Computed properties of BaMgAuSi2 (I-4m2)

This crystal was built from SrMgAuSi2 (I-4m2) by replacing Sr by Ba.

r2SCAN: meta-GGA DFT (VASP), gave the structure
PBEsol: plane-wave DFT (GPAW), relaxed for itself
MACE-MPA-0: machine-learned potential, relaxed for itself
r2SCAN-L: meta-GGA DFT (VASP), relaxed for itself

Computing times, on virtual CPUs of a shared AMD EPYC server
Method | k-points | One run
r2SCAN (VASP) | 9×9×9 | not given
r2SCAN (GPAW) | 9×9×9 | 2.2 min on 8 CPUs
PBEsol (GPAW) | 9×9×9 | 2.7 min on 2 CPUs
r2SCAN+rVV10 (VASP) | 9×9×9 | not given
r2SCAN-L (VASP) | 9×9×9 | not given
HSE06 (VASP) | 8×8×8 | not given
MACE-MPA-0 | n/a | under 1 s on 1 CPU
One run is the wall time to compute the 5-atom cell from scratch, at fixed geometry with those k-points, plus any analysis of its bands, orbitals and charges, which differs between methods. HSE06 (VASP) takes its exact exchange from every second k-point along each axis.

r2SCAN-L is an orbital-free form of r2SCAN, which takes the density's Laplacian in place of the kinetic energy density. The density of states is a broadened average over interpolated bands, and can be 20% or more from the value at the Fermi level itself.

The crystal is tetragonal (I-4m2). Its primitive cell in extended XYZ format, in Å:
5
Lattice="0 -4.4968 0 -4.4968 0 0 2.2484 -2.2484 -5.4251" pbc="T T T"
Mg 0 -2.248 -2.713
Si -2.248 -2.248 -1.216
Si 0 -4.497 -4.209
Ba 0 0 0
Au -2.248 -4.497 -2.713

At 0 K, PBEsol finds no imaginary vibration at the zone centre.

Property | r2SCAN | PBEsol | MACE-MPA-0 | r2SCAN-L
Formation energy (eV/atom) | −0.487 | −0.493 | −0.441 | −0.441
Volume per atom (Å³) | 21.94 | 21.44 | 22.36 | 22.04
Bulk modulus (GPa) | 69 | 71 | 65 | n/a
Density of states at E_F (states/eV per atom) | 0.28 | 0.29 | n/a | 0.29
Shear modulus (GPa) | 48 | 49 | 40 | n/a
Debye temperature from elasticity (K) | 325 | 326 | 298 | n/a
Highest phonon at Γ (cm⁻¹) | n/a | 355 | 338 | n/a

It has no band gap in r2SCAN, and the states at the Fermi level are mainly Si p and Au d. It has none in HSE06 either.